Computed properties of InSbSeTe2 (R3m)

This crystal was modelled from BiSbSeTe2 (R3m; itself made from Sb2SeTe2 by substitution) by replacing Bi by In.

How was it computed?
We optimised the atoms and lattice with plane-wave PBE+D3(BJ) in VASP, keeping the symmetry. For comparison we relaxed it with the machine-learned potential PET-MAD-S 1.6+D3(BJ).

Computing times, on virtual CPUs of a shared server
Method | k-points | One run
PBE+D3(BJ) (VASP) | 11×11×11 | 4 min on 8 CPUs
PET-MAD-S 1.6+D3(BJ) | n/a | under 1 s on 1 CPU
One run is the wall time to compute the 5-atom cell from scratch, at fixed geometry with those k-points, plus any analysis of its bands, orbitals and charges, which differs between methods.

What does the calculation predict?
Property | PBE+D3(BJ) | PET-MAD-S 1.6+D3(BJ)
Formation energy (eV/atom) | −0.254 | −0.348
Volume per atom (Å³) | 29.04 | 29.74
Bulk modulus (GPa) | n/a | 31

It has no band gap in PBE+D3(BJ).

What is known of its stability?
At 0 K, PET-MAD-S 1.6+D3(BJ) finds no imaginary vibration at the zone centre.

Where are the atoms?
The crystal is trigonal (R3m). Its primitive cell in POSCAR format:
InSbSeTe2
1.0
2.0917 1.2076 9.5788
-2.0917 1.2076 9.5788
0 -2.4153 9.5788
Se Sb Te In
1 1 2 1
Direct
0.5029 0.5029 0.5029
0.1065 0.1065 0.1065
0.2829 0.2829 0.2829
0.7128 0.7128 0.7128
0.8949 0.8949 0.8949

In has 3 Se at 2.95 and 3 Te at 2.88 Å; Sb has 3 Se at 3.02 and 3 Te at 2.97 Å.